Cu3AuZn (C2/c)

Cu3AuZn was built from Pd3AuZn (C2/c) by replacing Pd by Cu.

How was it computed?
Our DFT code relaxed the cell in r2SCAN, with our DFT code's soft PAW datasets, plane waves to 500 eV, Gaussian smearing of 0.1 eV. A copy was also relaxed with the hybrid HSE06 (our DFT code) and the machine-learned potential PET-OMat-S.

Computing times, on virtual CPUs of a shared Intel Xeon server
Method | k-points | One run
r2SCAN (our DFT code) | 7×7×7 | 3.5 min on 1 CPU
r2SCAN (VASP) | 7×7×7 | not given
r2SCAN (our DFT code, second run) | 7×7×7 | 1.8 min on 1 CPU
HSE06 (our DFT code) | 7×7×7 | 98 s on 12 CPUs
PET-OMat-S | n/a | under 1 s on 1 CPU
One run is the wall time to compute the 10-atom cell from scratch, at fixed geometry with those k-points, plus any analysis of its bands, orbitals and charges, which differs between methods.

HSE06 tends to make a metal's bands too wide and its moments too large, so a GGA is often nearer to measurement. The density of states is a broadened average over interpolated bands, and can be 20% or more from the value at the Fermi level itself.

What does the calculation predict?
Formation energy (eV/atom): r2SCAN gives −0.082, HSE06 gives −0.112, PET-OMat-S gives −0.083
Volume per atom (Å³): r2SCAN gives 13.15, HSE06 gives 13.61, PET-OMat-S gives 13.57
Bulk modulus (GPa): PET-OMat-S gives 131
Density of states at E_F (states/eV per atom): r2SCAN gives 0.28, HSE06 gives 0.24

It has no band gap in r2SCAN. It has none in HSE06 either.

What is known of its stability?
At 0 K, PET-OMat-S finds no imaginary vibration in a supercell of 80 atoms.

Where are the atoms?
Monoclinic, C2/c (No. 15), with a = 4.574 Å, b = 13.325 Å, c = 4.577 Å, β = 109.4°
Zn 4e (0, 0.6454, 1/4)
Cu 4e (0, 0.0487, 1/4), 4e (0, 0.2502, 1/4), 4e (0, 0.4543, 1/4)
Au 4e (0, 0.1496, 3/4)